Crystal record: NaBiSTe (R3m)

This crystal was built from KBiSTe (R3m) by replacing K by Na.

Structure relaxed by PBEsol in the program VASP. Relaxed separately: the hybrid HSE06 (VASP), the machine-learned potential SevenNet-0 and r2SCAN (VASP).

Computing times, on virtual CPUs of a shared Intel Xeon server
Method | k-points | One run
PBEsol (VASP) | 7×7×7 | 28 s on 1 CPU
r2SCAN (VASP) | 7×7×7 | 85 s on 1 CPU
ωB97X (VASP) | 4×4×4 | 1.7 min on 8 CPUs
HSE06 (VASP) | 4×4×4 | 2.5 min on 8 CPUs
RPA@r2SCAN (VASP) | n/a | 48 min on 16 CPUs
SevenNet-0 | n/a | under 1 s on 1 CPU
One run is the wall time to compute the 4-atom cell from scratch, at fixed geometry with those k-points, plus any analysis of its bands, orbitals and charges, which differs between methods. Semilocal runs correct the energies, forces and stresses of HSE06 (VASP) for a coarse k-mesh, and a single run's time leaves them out. The RPA's time for a cell covers about twenty starts of its program, on the primitive cell and several k-meshes, which count as one run.

Spin-orbit coupling is left out of the properties listed below, though the crystal holds Bi and Te. The formation energy's elemental references include the S8 molecule. The HSE06 k-mesh is coarse, which can put its gap about 0.05 eV off.

data_NaBiSTe
_symmetry_space_group_name_H-M 'R3m'
_symmetry_Int_Tables_number 160
_cell_length_a 4.215
_cell_length_b 4.215
_cell_length_c 21.488
_cell_angle_alpha 90
_cell_angle_beta 90
_cell_angle_gamma 120
loop_
_atom_site_label
_atom_site_fract_x
_atom_site_fract_y
_atom_site_fract_z
S1 0 0 0.741
Na1 0 0 0.0021
Te1 0 0 0.233
Bi1 0 0 0.4791

Na has 3 S at 2.89 and 3 Te at 3.28 Å; Bi has 3 S at 2.88 and 3 Te at 3.07 Å.

Band gap (eV): PBEsol gives 1.38, HSE06 gives 2.02, r2SCAN gives 1.75
Formation energy (eV/atom): PBEsol gives −0.632, HSE06 gives −0.672, SevenNet-0 gives −0.636, r2SCAN gives −0.746
Volume per atom (Å³): PBEsol gives 27.56, HSE06 gives 28.15, SevenNet-0 gives 28.91, r2SCAN gives 28.18
Mean static permittivity: PBEsol gives 38.2
Bulk modulus (GPa): PBEsol gives 35, SevenNet-0 gives 28
Harmonic-mean electron mass (m_e): PBEsol gives 0.158, HSE06 gives 0.185, r2SCAN gives 0.196
Long-wavelength refractive index: PBEsol gives 3.40

In PBEsol the valence edge is mainly S p and Te p. ωB97X typically makes a semiconductor's gap 4.2 eV too wide. The hybrid ωB97X in the program VASP disagrees on the band gap, giving 6.27 eV.

At 0 K, PBEsol finds no imaginary vibration at the zone centre. The RPA's numerical error is about 5 meV per atom in a crystal with a clear gap and 15 in one without, or at times three times that, so it doesn't resolve smaller differences. In RPA@r2SCAN (VASP), at the PBEsol geometry and so with some strain energy, this crystal's formation energy from the elements is −0.776 eV/atom.